Relaxed structures: Zr6FeCd5

Hydrostatic pressure was applied to Zr6FeCd5. The atoms and the lattice relaxed at each pressure.

Zr6FeCd5 (Immm), relaxed in r2SCAN:
{"group": "Immm", "cell": {"a": 4.864, "b": 7.073, "c": 14.393}, "sites": [["Cd", "2c", 0, 0, 0.5], ["Cd", "4i", 0, 0, 0.1896], ["Cd", "4j", 0, 0.5, 0.1657], ["Fe", "2b", 0, 0.5, 0.5], ["Zr", "4g", 0, 0.2242, 0], ["Zr", "8l", 0, 0.2753, 0.3504]]}

Zr6FeCd5 (Immm), relaxed in r2SCAN+SOC:
{"group": "Immm", "cell": {"a": 4.863, "b": 7.07, "c": 14.391}, "sites": [["Cd", "2c", 0, 0, 0.5], ["Cd", "4i", 0, 0, 0.1894], ["Cd", "4j", 0, 0.5, 0.1657], ["Fe", "2b", 0, 0.5, 0.5], ["Zr", "4g", 0, 0.2243, 0], ["Zr", "8l", 0, 0.2751, 0.3502]]}

Zr6FeCd5 (Immm), relaxed in HSE06:
{"group": "Immm", "cell": {"a": 4.856, "b": 7.032, "c": 14.477}, "sites": [["Cd", "2c", 0, 0, 0.5], ["Cd", "4i", 0, 0, 0.1875], ["Cd", "4j", 0, 0.5, 0.1657], ["Fe", "2b", 0, 0.5, 0.5], ["Zr", "4g", 0, 0.2249, 0], ["Zr", "8l", 0, 0.273, 0.3487]]}

Zr6FeCd5 (Immm), at 2 GPa, relaxed in r2SCAN:
{"group": "Immm", "cell": {"a": 4.834, "b": 7.027, "c": 14.306}, "sites": [["Cd", "2c", 0, 0, 0.5], ["Cd", "4i", 0, 0, 0.1891], ["Cd", "4j", 0, 0.5, 0.1656], ["Fe", "2b", 0, 0.5, 0.5], ["Zr", "4g", 0, 0.2244, 0], ["Zr", "8l", 0, 0.2743, 0.3498]]}

Zr6FeCd5 (Immm), at 2 GPa, relaxed in PBEsol:
{"group": "Immm", "cell": {"a": 4.786, "b": 6.999, "c": 14.091}, "sites": [["Cd", "2c", 0, 0, 0.5], ["Cd", "4i", 0, 0, 0.1911], ["Cd", "4j", 0, 0.5, 0.1655], ["Fe", "2b", 0, 0.5, 0.5], ["Zr", "4g", 0, 0.2226, 0], ["Zr", "8l", 0, 0.2768, 0.3515]]}

Zr6FeCd5 (Immm), at 2 GPa, relaxed in r2SCAN+SOC:
{"group": "Immm", "cell": {"a": 4.834, "b": 7.024, "c": 14.305}, "sites": [["Cd", "2c", 0, 0, 0.5], ["Cd", "4i", 0, 0, 0.1889], ["Cd", "4j", 0, 0.5, 0.1657], ["Fe", "2b", 0, 0.5, 0.5], ["Zr", "4g", 0, 0.2246, 0], ["Zr", "8l", 0, 0.2741, 0.3496]]}

Zr6FeCd5 (Immm), at 2 GPa, relaxed in HSE06:
{"group": "Immm", "cell": {"a": 4.829, "b": 6.985, "c": 14.39}, "sites": [["Cd", "2c", 0, 0, 0.5], ["Cd", "4i", 0, 0, 0.187], ["Cd", "4j", 0, 0.5, 0.1657], ["Fe", "2b", 0, 0.5, 0.5], ["Zr", "4g", 0, 0.2253, 0], ["Zr", "8l", 0, 0.2721, 0.3483]]}

Zr6FeCd5 (Immm), at 4 GPa, relaxed in r2SCAN:
{"group": "Immm", "cell": {"a": 4.807, "b": 6.987, "c": 14.226}, "sites": [["Cd", "2c", 0, 0, 0.5], ["Cd", "4i", 0, 0, 0.1887], ["Cd", "4j", 0, 0.5, 0.1656], ["Fe", "2b", 0, 0.5, 0.5], ["Zr", "4g", 0, 0.2247, 0], ["Zr", "8l", 0, 0.2736, 0.3493]]}

Zr6FeCd5 (Immm), at 4 GPa, relaxed in PBEsol:
{"group": "Immm", "cell": {"a": 4.758, "b": 6.962, "c": 14.014}, "sites": [["Cd", "2c", 0, 0, 0.5], ["Cd", "4i", 0, 0, 0.1907], ["Cd", "4j", 0, 0.5, 0.1653], ["Fe", "2b", 0, 0.5, 0.5], ["Zr", "4g", 0, 0.2227, 0], ["Zr", "8l", 0, 0.276, 0.3509]]}

Zr6FeCd5 (Immm), at 4 GPa, relaxed in r2SCAN+SOC:
{"group": "Immm", "cell": {"a": 4.806, "b": 6.984, "c": 14.225}, "sites": [["Cd", "2c", 0, 0, 0.5], ["Cd", "4i", 0, 0, 0.1885], ["Cd", "4j", 0, 0.5, 0.1656], ["Fe", "2b", 0, 0.5, 0.5], ["Zr", "4g", 0, 0.2248, 0], ["Zr", "8l", 0, 0.2734, 0.3492]]}

Zr6FeCd5 (Immm), at 4 GPa, relaxed in HSE06:
{"group": "Immm", "cell": {"a": 4.803, "b": 6.944, "c": 14.308}, "sites": [["Cd", "2c", 0, 0, 0.5], ["Cd", "4i", 0, 0, 0.1866], ["Cd", "4j", 0, 0.5, 0.1657], ["Fe", "2b", 0, 0.5, 0.5], ["Zr", "4g", 0, 0.2257, 0], ["Zr", "8l", 0, 0.2714, 0.3479]]}

Zr6FeCd5 (Immm), at 6 GPa, relaxed in r2SCAN:
{"group": "Immm", "cell": {"a": 4.781, "b": 6.95, "c": 14.151}, "sites": [["Cd", "2c", 0, 0, 0.5], ["Cd", "4i", 0, 0, 0.1883], ["Cd", "4j", 0, 0.5, 0.1655], ["Fe", "2b", 0, 0.5, 0.5], ["Zr", "4g", 0, 0.2249, 0], ["Zr", "8l", 0, 0.2729, 0.3489]]}

Zr6FeCd5 (Immm), at 6 GPa, relaxed in PBEsol:
{"group": "Immm", "cell": {"a": 4.732, "b": 6.929, "c": 13.94}, "sites": [["Cd", "2c", 0, 0, 0.5], ["Cd", "4i", 0, 0, 0.1904], ["Cd", "4j", 0, 0.5, 0.1652], ["Fe", "2b", 0, 0.5, 0.5], ["Zr", "4g", 0, 0.2229, 0], ["Zr", "8l", 0, 0.2754, 0.3505]]}

Zr6FeCd5 (Immm), at 6 GPa, relaxed in r2SCAN+SOC:
{"group": "Immm", "cell": {"a": 4.781, "b": 6.946, "c": 14.151}, "sites": [["Cd", "2c", 0, 0, 0.5], ["Cd", "4i", 0, 0, 0.1882], ["Cd", "4j", 0, 0.5, 0.1656], ["Fe", "2b", 0, 0.5, 0.5], ["Zr", "4g", 0, 0.2251, 0], ["Zr", "8l", 0, 0.2727, 0.3488]]}

Zr6FeCd5 (Immm), at 6 GPa, relaxed in HSE06:
{"group": "Immm", "cell": {"a": 4.778, "b": 6.907, "c": 14.233}, "sites": [["Cd", "2c", 0, 0, 0.5], ["Cd", "4i", 0, 0, 0.1863], ["Cd", "4j", 0, 0.5, 0.1656], ["Fe", "2b", 0, 0.5, 0.5], ["Zr", "4g", 0, 0.2259, 0], ["Zr", "8l", 0, 0.2708, 0.3475]]}
